Relaxed structures from a DFT study of Ca on Dy's site in Dy2O3 (Ia-3)

They can include metastable forms and reference structures, such as a clean host or a free molecule. Learned potentials proposed many of the starting structures, and made any amorphous part.

A periodic cell (CaDy31O48, charge +2, net moment 1 μB), relaxed in DD-RSH-CAM:
80
Lattice="0 0 -10.5989 0 10.5989 0 10.5989 0 0" pbc="T T T"
Ca 10.245 0.162 -10.592
Dy 0.002 5.282 -10.594
Dy 7.933 7.645 -10.586
Dy 2.708 3.089 -10.541
Dy 2.935 8.09 -10.52
O 1.322 9.552 -9.673
O 3.768 1.382 -9.601
O 6.793 3.938 -9.545
O 1.525 6.67 -9.53
O 9.018 9.243 -9.477
O 9.415 1.614 -9.182
O 1.057 3.82 -9.209
O 6.318 6.807 -9.237
O 4.277 9.122 -9.169
O 6.628 1.054 -9.115
O 3.947 4.296 -9.107
O 9.237 6.356 -9.101
Dy 10.551 7.95 -8.37
Dy 5.305 2.665 -8.294
Dy 3.028 0.058 -7.966
Dy 8.263 0.041 -7.922
Dy 2.307 5.304 -7.914
Dy 7.607 5.304 -7.949
Dy 10.578 2.645 -7.614
Dy 5.318 7.937 -7.576
O 1.353 0.962 -6.841
O 9.215 4.251 -6.807
O 3.919 6.361 -6.78
O 6.67 9.555 -6.791
O 4.215 1.469 -6.721
O 6.336 3.795 -6.684
O 1.031 6.836 -6.691
O 9.608 9.119 -6.676
O 9.136 1.367 -6.275
O 1.482 3.914 -6.329
O 6.811 6.667 -6.336
O 3.755 9.246 -6.349
Dy 10.587 5.312 -5.353
Dy 2.637 2.305 -5.314
Dy 7.932 2.994 -5.313
Dy 5.298 5.292 -5.313
Dy 2.643 7.609 -5.289
Dy 7.962 8.307 -5.334
Dy 5.31 10.591 -5.325
Dy 10.598 10.591 -5.264
O 6.768 1.378 -4.284
O 3.807 3.893 -4.285
O 9.125 6.7 -4.246
O 9.534 3.838 -3.954
O 6.347 9.1 -3.968
O 1.508 9.187 -4.045
O 1.097 1.485 -3.865
O 4.234 6.769 -3.946
O 3.929 1.019 -3.819
O 6.67 4.263 -3.8
O 1.344 6.318 -3.806
O 9.234 9.529 -3.784
Dy 5.305 2.653 -3.008
Dy 10.522 7.863 -3.027
Dy 7.591 0.021 -2.681
Dy 2.984 5.244 -2.694
Dy 8.264 5.322 -2.659
Dy 2.443 10.592 -2.687
Dy 10.498 2.719 -2.405
Dy 5.337 7.922 -2.372
O 9.162 1.172 -1.607
O 1.371 4.157 -1.498
O 6.702 6.37 -1.506
O 3.922 9.457 -1.491
O 6.303 1.487 -1.387
O 4.267 3.795 -1.383
O 9.592 6.843 -1.348
O 9.081 3.987 -1.066
O 3.864 6.581 -1.118
O 6.795 9.239 -1.077
O 1.552 1.356 -1.028
O 1.154 9.239 -0.519
Dy 5.32 0.009 -0.015
Dy 7.899 2.364 -0.028
Dy 5.368 5.273 -0.039
